Relaxed structures: Ti3Co3GeSi2

In Ti3Co3GeSi2, every Co atom was replaced by V, Pd or Ir. Each began in the structure of Ti3Co3GeSi2, and the atoms and the lattice relaxed within its symmetry.

Ti3Pd3GeSi2 (P-62m), relaxed in PBE (VASP):
{"group": "P-62m", "cell": {"a": 6.496, "c": 3.78}, "sites": [["Ge", "1b", 0, 0, 0.5], ["Pd", "3f", 0, 0.7358, 0], ["Si", "2c", "1/3", "2/3", 0], ["Ti", "3g", 0, 0.4171, 0.5]]}

Ti3Ir3GeSi2 (P-62m), relaxed in PBE (VASP):
{"group": "P-62m", "cell": {"a": 6.324, "c": 3.905}, "sites": [["Ge", "1b", 0, 0, 0.5], ["Ir", "3f", 0, 0.7423, 0], ["Si", "2c", "1/3", "2/3", 0], ["Ti", "3g", 0, 0.4309, 0.5]]}

Ti3V3GeSi2 (P-62m), held on the lattice of Ti3Co3GeSi2, relaxed in PBE (VASP):
{"group": "P-62m", "cell": {"a": 6.046, "c": 3.773}, "sites": [["Ge", "1b", 0, 0, 0.5], ["Si", "2c", "1/3", "2/3", 0], ["Ti", "3g", 0, 0.4261, 0.5], ["V", "3f", 0, 0.7581, 0]]}
